Trigonal PuGa from first principles

This crystal was derived from PuGa (I4/mmm) by relaxing it anew from the CuPt type structure.

Method
VASP relaxed the cell in PBEsol, with PBE PAW potentials (Ga_d, Pu), a 450 eV cutoff, Gaussian smearing of 0.1 eV. That geometry also served for the hybrid HSE06 (our DFT code).

Computing times, on virtual CPUs of a shared AMD EPYC server
Method | k-points | One run
PBEsol (VASP) | 13×13×13 | not given
v2-sregTM (VASP) | 13×13×13 | not given
r2SCAN+SOC (VASP) | 13×13×13 | not given
HSE06 (our DFT code) | 11×11×11 | 4.3 min on 8 CPUs
One run is the wall time to compute the 2-atom cell from scratch, at fixed geometry with those k-points, plus any analysis of its bands, orbitals and charges, which differs between methods.

A machine-learned potential finds that this structure, once disturbed, distorts and gains at least 209 meV per atom. In compounds of U, Np and Pu the orbital moment opposes the spin and is usually the larger, so a spin moment doesn't compare with a measured moment. Several 5f metals to which DFT gives moments, such as δ-Pu and UAl2, really have no magnetic order. Spin-orbit coupling is strong in a 5f shell, and a method leaves it out unless its name or settings say otherwise. Spin-orbit coupling splits 5f bands by about 1 eV, so the gaps, masses and densities of states of a method without it are rough. Energies that count from Pu use its fcc form with parallel spins, and not the stable α phase. PBEsol: Without a Hubbard U, the 5f levels lie too near the Fermi level, and PBEsol's volumes for magnetic 5f compounds are typically 4 to 5% below the measured ones. HSE06: A partly filled 5f shell can settle in one of several states, which need not be the lowest, nor the same in every cell. HSE06 tends to make a metal's bands too wide and its moments too large, so a GGA is often nearer to measurement. The density of states is a broadened average over interpolated bands, and can be 20% or more from the value at the Fermi level itself. Bulk PuGa (CuPt type) was computed with parallel spins. At its relaxed geometry under PBEsol, the lower of two antiparallel starts ends about 225 meV per magnetic atom lower, so the moment, gap and stability given are not the ground state's.

Structure
Trigonal, R-3m (No. 166, hexagonal axes), with a = 2.857 Å, c = 15.740 Å
Pu 3a (0, 0, 0)
Ga 3b (0, 0, 1/2)

Properties
Method | Formation energy (eV/atom) | Spin moment per atom (μB) | Volume per atom (Å³) | Density of states at E_F (states/eV per atom)
PBEsol | −0.287 | 2.06 | 18.54 | 2.29
HSE06 | n/a | 2.39 | n/a | 0.48

It has no band gap in PBEsol, and the states at the Fermi level are mainly Pu f. It has none in HSE06 either. LDA in our DFT code disagrees on the spin moment per atom, giving 0.38 μB. r2SCAN in our DFT code has no result, as its electronic state failed the program's own checks. The machine-learned potential PET-OMat-S has no result, as it relaxes the crystal to another structure.

Stability
At 0 K, PBEsol finds no imaginary vibration at the zone centre. In PBEsol another structure, of space group I4/mmm, lies 189 meV/atom lower.